Relaxed structures: In6P5As

A uniaxial stress strained In6P5As along [001]. Positive strain is tensile. Indices refer to the conventional cell of the ordered crystal (Cm). On the cubic axes of the simpler crystal in which P and As aren't told apart, [001] is of the type <211>. The atoms and the rest of the lattice relaxed, so that the only stress is the imposed one.

In6P5As (Cm), -2% uniaxial strain along [001], relaxed in PBEsol (GPAW):
{"group": "Cm", "cell": {"a": 7.213, "b": 12.621, "c": 7.084, "beta": 108.48}, "sites": [["As", "2a", 0.2923, 0, 0.8771], ["In", "2a", 0.1638, 0, 0.4909], ["In", "2a", 0.1734, 0.5, 0.0014], ["In", "4b", 0.1631, 0.171, 0.0006], ["In", "4b", 0.1657, 0.3335, 0.4988], ["P", "2a", 0.2923, 0.5, 0.3772], ["P", "4b", 0.2924, 0.3339, 0.8757], ["P", "4b", 0.2928, 0.1677, 0.3767]]}

In6P5As (Cm), -1% uniaxial strain along [001], relaxed in PBEsol (GPAW):
{"group": "Cm", "cell": {"a": 7.221, "b": 12.57, "c": 7.157, "beta": 108.98}, "sites": [["As", "2a", 0.2919, 0, 0.8762], ["In", "2a", 0.1641, 0, 0.4915], ["In", "2a", 0.1738, 0.5, 0.0021], ["In", "4b", 0.1636, 0.171, 0.0014], ["In", "4b", 0.1662, 0.3335, 0.4996], ["P", "2a", 0.2919, 0.5, 0.3763], ["P", "4b", 0.2921, 0.3338, 0.875], ["P", "4b", 0.2924, 0.1678, 0.3759]]}

In6P5As (Cm), +1% uniaxial strain along [001], relaxed in PBEsol (GPAW):
{"group": "Cm", "cell": {"a": 7.236, "b": 12.477, "c": 7.301, "beta": 109.92}, "sites": [["As", "2a", 0.2092, 0.5, 0.1256], ["In", "2a", 0.3255, 0, 0.9965], ["In", "2a", 0.3351, 0.5, 0.5072], ["In", "4b", 0.3328, 0.1665, 0.4988], ["In", "4b", 0.3355, 0.3291, 0.9971], ["P", "2a", 0.2091, 0, 0.6253], ["P", "4b", 0.2083, 0.3322, 0.6255], ["P", "4b", 0.2088, 0.1662, 0.1263]]}

In6P5As (Cm), +2% uniaxial strain along [001], relaxed in PBEsol (GPAW):
{"group": "Cm", "cell": {"a": 7.242, "b": 12.434, "c": 7.373, "beta": 110.38}, "sites": [["As", "2a", 0.2098, 0.5, 0.1264], ["In", "2a", 0.3252, 0, 0.9959], ["In", "2a", 0.3347, 0.5, 0.5066], ["In", "4b", 0.3323, 0.1664, 0.4981], ["In", "4b", 0.3351, 0.3291, 0.9964], ["P", "2a", 0.2095, 0, 0.626], ["P", "4b", 0.2087, 0.3321, 0.6261], ["P", "4b", 0.2093, 0.1662, 0.1268]]}

In6P5As (Cm), +2% uniaxial strain along [001], other dimensions held, relaxed in PBEsol (GPAW):
{"group": "Cm", "cell": {"a": 7.245, "b": 12.522, "c": 7.373, "beta": 109.82}, "sites": [["As", "2a", 0.2097, 0.5, 0.1263], ["In", "2a", 0.3253, 0, 0.996], ["In", "2a", 0.3348, 0.5, 0.5066], ["In", "4b", 0.3324, 0.1665, 0.4982], ["In", "4b", 0.3351, 0.3291, 0.9965], ["P", "2a", 0.2094, 0, 0.626], ["P", "4b", 0.2087, 0.3322, 0.6261], ["P", "4b", 0.2092, 0.1662, 0.1267]]}
